Crystal record: Cd5PbSSe5 (R3)

Cd5PbSSe5 was modelled from Cd5HgSSe5 (R3; itself made from CdSe by substitution) by replacing Hg by Pb.

How was it computed?
r2SCAN: meta-GGA DFT (our DFT code), gave the structure
HSE06: hybrid DFT (our DFT code), relaxed for itself
PBEsol: plane-wave DFT (our DFT code), relaxed for itself

Computing times, on virtual CPUs of a shared AMD EPYC server
Method | k-points | One run
r2SCAN (our DFT code) | 5×5×5 | 3.6 min on 1 CPU
PBEsol (our DFT code) | 5×5×5 | 1.7 min on 1 CPU
TASK (VASP) | 5×5×5 | not given
r2SCAN+SOC (our DFT code) | 5×5×5 | 4.1 min on 6 CPUs
HSE06 (our DFT code) | 2×2×2 | 86 s on 1 CPU
r2SCAN0 (VASP) | 2×2×2 | not given
One run is the wall time to compute the 12-atom cell from scratch, at fixed geometry with those k-points, plus any analysis of its bands, orbitals and charges, which differs between methods. Semilocal runs correct the energies, forces and stresses of HSE06 (our DFT code) and r2SCAN0 (VASP) for a coarse k-mesh, and a single run's time leaves them out.

Spin-orbit coupling is left out of the properties listed below, though the crystal holds Pb. The formation energy's elemental references include the S8 molecule. The HSE06 k-mesh is coarse, which can put its gap about 0.05 eV off.

Where are the atoms?
The crystal is trigonal (R3). Its primitive cell in extended XYZ format, in Å:
12
Lattice="3.8223 2.2068 7.0553 -3.8223 2.2068 7.0553 0 -4.4136 7.0553" pbc="T T T"
S 0 0 7.787
Se 1.361 -1.948 11.503
Se 0 0 15.045
Se 1.007 2.153 11.503
Se 0 0 0.753
Se -2.368 -0.204 11.503
Cd 0 0 10.356
Cd 1.298 -2.166 7.09
Cd 0 0 17.706
Cd 1.227 2.207 7.09
Cd -2.524 -0.041 7.09
Pb 0 0 3.656

What does the calculation predict?
Property | r2SCAN | HSE06 | PBEsol
Band gap (eV) | 0.78 | 1.13 | 0.36
Formation energy (eV/atom) | −0.691 | −0.678 | −0.504
Volume per atom (Å³) | 29.76 | 29.94 | 29.00
Bulk modulus (GPa) | n/a | n/a | 48

In r2SCAN the gap is indirect; the valence edge is mainly Se p. r2SCAN0 typically makes a semiconductor's gap 0.7 eV too wide. The hybrid r2SCAN0 in the program VASP disagrees on the band gap, giving 2.04 eV. TASK in the program VASP disagrees on the band gap, giving 1.61 eV.

What is known of its stability?
At 0 K, r2SCAN finds no imaginary vibration at the zone centre, though PBEsol finds a vibration that is very soft or unstable.